Relaxed structures: SrAu3In3

One point defect at a time was put into SrAu3In3: Au vacancy (7-fold site); B interstitial. The perfect cell has 28 atoms. Its lattice was held, and the atoms relaxed.

SrAu3In3 (Pmmn), relaxed in r2SCAN (VASP):
{"group": "Pmmn", "origin": 2, "cell": {"a": 4.587, "b": 7.822, "c": 9.168}, "sites": [["Au", "2b", 0.25, 0.75, 0.5499], ["Au", "4e", 0.25, 0.0205, 0.0899], ["In", "2b", 0.25, 0.75, 0.8702], ["In", "4e", 0.25, 0.0524, 0.3854], ["Sr", "2a", 0.25, 0.25, 0.7728]]}

SrAu3In3 (Pmmn), relaxed in PBEsol (VASP):
{"group": "Pmmn", "origin": 2, "cell": {"a": 4.553, "b": 7.731, "c": 9.095}, "sites": [["Au", "2b", 0.25, 0.75, 0.5494], ["Au", "4e", 0.25, 0.0245, 0.0875], ["In", "2b", 0.25, 0.75, 0.869], ["In", "4e", 0.25, 0.0518, 0.384], ["Sr", "2a", 0.25, 0.25, 0.7719]]}

A neutral Au vacancy (7-fold site) in SrAu3In3 (Pmmn), 28-atom cell, relaxed in r2SCAN (VASP):
{"group": "Fmm2", "cell": {"a": 9.173, "b": 15.644, "c": 18.337}, "sites": [["Au", "4a", 0, 0, 0.0249], ["Au", "8b", 0.25, 0.25, 0.4753], ["Au", "8c", 0, 0.1332, 0.2961], ["Au", "8c", 0, 0.1379, 0.7969], ["Au", "16e", 0.2483, 0.1159, 0.7033], ["In", "4a", 0, 0, 0.1844], ["In", "4a", 0, 0, 0.6877], ["In", "8b", 0.25, 0.25, 0.3152], ["In", "8c", 0, 0.1449, 0.4457], ["In", "8c", 0, 0.1532, 0.9453], ["In", "16e", 0.2378, 0.0946, 0.5551], ["Sr", "8c", 0, 0.2465, 0.1358], ["Sr", "8d", 0.2454, 0, 0.8621]]}

A neutral Au vacancy (7-fold site) in SrAu3In3 (Pmmn), 28-atom cell, relaxed in PBEsol (VASP):
{"group": "Fmm2", "cell": {"a": 9.106, "b": 15.462, "c": 18.19}, "sites": [["Au", "4a", 0, 0, 0.0242], ["Au", "8b", 0.25, 0.25, 0.4761], ["Au", "8c", 0, 0.1349, 0.2952], ["Au", "8c", 0, 0.1398, 0.7953], ["Au", "16e", 0.2487, 0.1143, 0.7046], ["In", "4a", 0, 0, 0.1837], ["In", "4a", 0, 0, 0.686], ["In", "8b", 0.25, 0.25, 0.3163], ["In", "8c", 0, 0.1434, 0.4453], ["In", "8c", 0, 0.1532, 0.9444], ["In", "16e", 0.2375, 0.0948, 0.5559], ["Sr", "8c", 0, 0.2463, 0.1355], ["Sr", "8d", 0.2445, 0, 0.8619]]}

A neutral B interstitial in SrAu3In3 (Pmmn), 28-atom cell, relaxed in r2SCAN (VASP):
29
Lattice="-4.5866 7.8221 0 -4.5866 -7.8221 0 4.5866 0 9.1684" pbc="T T T"
Au -6.974 -2.144 0.744
Au -6.974 2.144 0.744
Au -2.41 -2.129 0.785
Au -2.41 2.129 0.785
In -4.676 -3.825 1.106
In -4.676 3.825 1.106
Sr -4.632 0 2.031
Sr -0.103 0 2.007
In -2.285 -5.42 3.424
In -2.285 5.42 3.424
In -2.313 -2.311 3.498
In -2.313 2.311 3.498
Au -4.596 -3.892 4.021
Au -4.596 3.892 4.021
Au 2.363 0 4.864
Au -2.262 0 5.163
In 0.134 -1.591 5.453
In 0.134 1.591 5.453
In -4.613 -1.565 5.573
In -4.613 1.565 5.573
Sr -2.33 -3.823 6.994
B -0.85 0 7.03
Sr -2.33 3.823 6.994
In 2.367 0 7.896
Au -0.045 -1.655 8.243
In -2.827 0 8.166
Au -0.045 1.655 8.243
Au -0.173 -5.83 8.272
Au -0.173 5.83 8.272

A neutral B interstitial in SrAu3In3 (Pmmn), 28-atom cell, relaxed in PBEsol (VASP):
29
Lattice="-4.553 7.7311 0 -4.553 -7.7311 0 4.553 0 9.0951" pbc="T T T"
Au -6.932 -2.15 0.71
Au -6.932 2.15 0.71
Au -2.398 -2.137 0.763
Au -2.398 2.137 0.763
In -4.649 -3.789 1.119
In -4.649 3.789 1.119
Sr -4.595 0 2.023
Sr -0.104 0 1.985
In -2.274 -5.36 3.378
In -2.274 5.36 3.378
In -2.291 -2.272 3.466
In -2.291 2.272 3.466
Au -4.564 -3.842 3.994
Au -4.564 3.842 3.994
Au 2.35 0 4.815
Au -2.224 0 5.14
In 0.155 -1.587 5.428
In 0.155 1.587 5.428
In -4.575 -1.545 5.535
In -4.575 1.545 5.535
Sr -2.306 -3.769 6.922
Sr -2.306 3.769 6.922
B -0.837 0 6.968
In 2.337 0 7.824
In -2.809 0 8.095
Au -0.183 -5.764 8.214
Au -0.054 -1.626 8.203
Au -0.054 1.626 8.203
Au -0.183 5.764 8.214
